PtPdNi2Si2 (P3m1)

The starting structure is that of Ni2Si (P6_3/mmc), with 1/4 of the Ni replaced by Pd and 1/4 of the Ni replaced by Pt in one ordered arrangement.

Structure relaxed by LDA in the program VASP. Relaxed separately: the machine-learned potential MACE-MPA-0.

Computing times, on virtual CPUs of a shared server
Method | k-points | One run
LDA (VASP) | 12×12×7 | 92 s on 1 CPU
r2SCAN (VASP) | 12×12×7 | 4.2 min on 2 CPUs
MACE-MPA-0 | n/a | under 1 s on 1 CPU
One run is the wall time to compute the 6-atom cell from scratch, at fixed geometry with those k-points, plus any analysis of its bands, orbitals and charges, which differs between methods.

The density of states is a broadened average over interpolated bands, and can be 20% or more from the value at the Fermi level itself. The properties listed below are for a state with no moment on Ni.

Formation energy (eV/atom): LDA gives −0.538, MACE-MPA-0 gives −0.468
Volume per atom (Å³): LDA gives 12.79, MACE-MPA-0 gives 13.62
Bulk modulus (GPa): LDA gives 173, MACE-MPA-0 gives 139
Density of states at E_F (states/eV per atom): LDA gives 0.40
Shear modulus (GPa): LDA gives 51, MACE-MPA-0 gives 37
Debye temperature from elasticity (K): LDA gives 321, MACE-MPA-0 gives 277

It has no band gap in LDA.

At 0 K, MACE-MPA-0 finds no imaginary vibration in a supercell of 48 atoms.

{"space_group": "P3m1 (No. 156)", "abc_angstrom": [3.853, 3.853, 5.97], "angles": [90, 90, 120], "sites": [["Si", "1c", 0.6667, 0.3333, 0.1548], ["Si", "1b", 0.3333, 0.6667, 0.7137], ["Ni", "1c", 0.6667, 0.3333, 0.7874], ["Ni", "1a", 0, 0, 0.0133], ["Pd", "1b", 0.3333, 0.6667, 0.28], ["Pt", "1a", 0, 0, 0.5509]]}